Relaxed structures: TiGeSe

A uniaxial stress strained TiGeSe along [100]. Positive strain is tensile. The atoms and the rest of the lattice relaxed, so that the only stress is the imposed one.

TiGeSe (P4/nmm), relaxed in BEEF-vdW (VASP):
{"group": "P4/nmm", "origin": 2, "cell": {"a": 3.634, "c": 7.944}, "sites": [["Ge", "2a", 0.25, 0.75, 0], ["Se", "2c", 0.25, 0.25, 0.3777], ["Ti", "2c", 0.25, 0.25, 0.7376]]}

TiGeSe (P4/nmm), -0.5% uniaxial strain along [100], relaxed in r2SCAN (VASP):
{"group": "Pmmn", "origin": 2, "cell": {"a": 3.585, "b": 3.607, "c": 7.91}, "sites": [["Ge", "2a", 0.25, 0.25, 0.0001], ["Se", "2b", 0.25, 0.75, 0.6221], ["Ti", "2b", 0.25, 0.75, 0.2622]]}

TiGeSe (P4/nmm), -0.5% uniaxial strain along [100], relaxed in PBEsol (GPAW):
{"group": "Pmmn", "origin": 2, "cell": {"a": 3.558, "b": 3.581, "c": 7.793}, "sites": [["Ge", "2a", 0.25, 0.25, 0.0002], ["Se", "2b", 0.25, 0.75, 0.6195], ["Ti", "2b", 0.25, 0.75, 0.2643]]}

TiGeSe (P4/nmm), -0.5% uniaxial strain along [100], relaxed in BEEF-vdW (VASP):
{"group": "Pmmn", "origin": 2, "cell": {"a": 3.616, "b": 3.638, "c": 7.954}, "sites": [["Ge", "2a", 0.25, 0.25, 0.0001], ["Se", "2b", 0.25, 0.75, 0.6224], ["Ti", "2b", 0.25, 0.75, 0.2621]]}

TiGeSe (P4/nmm), +0.5% uniaxial strain along [100], relaxed in r2SCAN (VASP):
{"group": "Pmmn", "origin": 2, "cell": {"a": 3.599, "b": 3.621, "c": 7.889}, "sites": [["Ge", "2a", 0.25, 0.25, 0.0001], ["Se", "2b", 0.25, 0.75, 0.6218], ["Ti", "2b", 0.25, 0.75, 0.2627]]}

TiGeSe (P4/nmm), +0.5% uniaxial strain along [100], relaxed in PBEsol (GPAW):
{"group": "Pmmn", "origin": 2, "cell": {"a": 3.57, "b": 3.593, "c": 7.779}, "sites": [["Ge", "2a", 0.25, 0.25, 0.0002], ["Se", "2b", 0.25, 0.75, 0.6195], ["Ti", "2b", 0.25, 0.75, 0.2645]]}

TiGeSe (P4/nmm), +0.5% uniaxial strain along [100], relaxed in BEEF-vdW (VASP):
{"group": "Pmmn", "origin": 2, "cell": {"a": 3.63, "b": 3.653, "c": 7.934}, "sites": [["Ge", "2a", 0.25, 0.25, 0.0001], ["Se", "2b", 0.25, 0.75, 0.6222], ["Ti", "2b", 0.25, 0.75, 0.2626]]}

TiGeSe (P4/nmm), +1% uniaxial strain along [100], relaxed in r2SCAN (VASP):
{"group": "Pmmn", "origin": 2, "cell": {"a": 3.595, "b": 3.639, "c": 7.879}, "sites": [["Ge", "2a", 0.25, 0.25, 0.0001], ["Se", "2b", 0.25, 0.75, 0.6218], ["Ti", "2b", 0.25, 0.75, 0.2629]]}

TiGeSe (P4/nmm), +1% uniaxial strain along [100], relaxed in PBEsol (GPAW):
{"group": "Pmmn", "origin": 2, "cell": {"a": 3.565, "b": 3.611, "c": 7.772}, "sites": [["Ge", "2a", 0.25, 0.25, 0.0003], ["Se", "2b", 0.25, 0.75, 0.6195], ["Ti", "2b", 0.25, 0.75, 0.2646]]}

TiGeSe (P4/nmm), +1% uniaxial strain along [100], relaxed in BEEF-vdW (VASP):
{"group": "Pmmn", "origin": 2, "cell": {"a": 3.626, "b": 3.671, "c": 7.924}, "sites": [["Ge", "2a", 0.25, 0.25, 0.0002], ["Se", "2b", 0.25, 0.75, 0.6221], ["Ti", "2b", 0.25, 0.75, 0.2628]]}

TiGeSe (P4/nmm), +1% uniaxial strain along [100], other dimensions held, relaxed in r2SCAN (VASP):
{"group": "Pmmn", "origin": 2, "cell": {"a": 3.603, "b": 3.639, "c": 7.899}, "sites": [["Ge", "2a", 0.25, 0.25, 0.0001], ["Se", "2b", 0.25, 0.75, 0.622], ["Ti", "2b", 0.25, 0.75, 0.2626]]}

TiGeSe (P4/nmm), +1% uniaxial strain along [100], other dimensions held, relaxed in PBEsol (GPAW):
{"group": "Pmmn", "origin": 2, "cell": {"a": 3.576, "b": 3.611, "c": 7.786}, "sites": [["Ge", "2a", 0.25, 0.25, 0.0003], ["Se", "2b", 0.25, 0.75, 0.6196], ["Ti", "2b", 0.25, 0.75, 0.2645]]}

TiGeSe (P4/nmm), +1% uniaxial strain along [100], other dimensions held, relaxed in BEEF-vdW (VASP):
{"group": "Pmmn", "origin": 2, "cell": {"a": 3.635, "b": 3.671, "c": 7.941}, "sites": [["Ge", "2a", 0.25, 0.25, 0.0002], ["Se", "2b", 0.25, 0.75, 0.6223], ["Ti", "2b", 0.25, 0.75, 0.2627]]}
